Relaxed structures: WMoS4

Shear strain was applied to WMoS4 between [1-100] and [0001]. The strain is the decrease of the right angle between them, in hundredths of a radian. Only the atoms relaxed in the strained cells.

WMoS4 (P-6m2), +1.8% shear strain between [1-100] and [0001], relaxed in PBE+D3(BJ) (GPAW):
{"group": "Cm", "cell": {"a": 5.457, "b": 3.151, "c": 12.096, "beta": 91.03}, "sites": [["Mo", "2a", 0.1659, 0.5, 0.5], ["S", "2a", 0.1625, 0.5, 0.8696], ["S", "2a", 0.1724, 0.5, 0.1304], ["S", "2a", 0.3277, 0, 0.3706], ["S", "2a", 0.3374, 0, 0.6294], ["W", "2a", 0.3341, 0, 0]]}

WMoS4 (P-6m2), +3.6% shear strain between [1-100] and [0001], relaxed in PBE+D3(BJ) (GPAW):
{"group": "Cm", "cell": {"a": 5.458, "b": 3.151, "c": 12.098, "beta": 92.06}, "sites": [["Mo", "2a", 0.1623, 0.5, 0.5002], ["S", "2a", 0.1611, 0.5, 0.8694], ["S", "2a", 0.1809, 0.5, 0.1302], ["S", "2a", 0.3192, 0, 0.3708], ["S", "2a", 0.3387, 0, 0.6296], ["W", "2a", 0.3377, 0, 0.9998]]}

WMoS4 (P-6m2), +5.4% shear strain between [1-100] and [0001], relaxed in PBE+D3(BJ) (GPAW):
{"group": "Cm", "cell": {"a": 5.459, "b": 3.151, "c": 12.1, "beta": 93.09}, "sites": [["Mo", "2a", 0.1544, 0.5, 0.5008], ["S", "2a", 0.164, 0.5, 0.8688], ["S", "2a", 0.194, 0.5, 0.1296], ["S", "2a", 0.3062, 0, 0.3714], ["S", "2a", 0.3358, 0, 0.6303], ["W", "2a", 0.3456, 0, 0.9992]]}
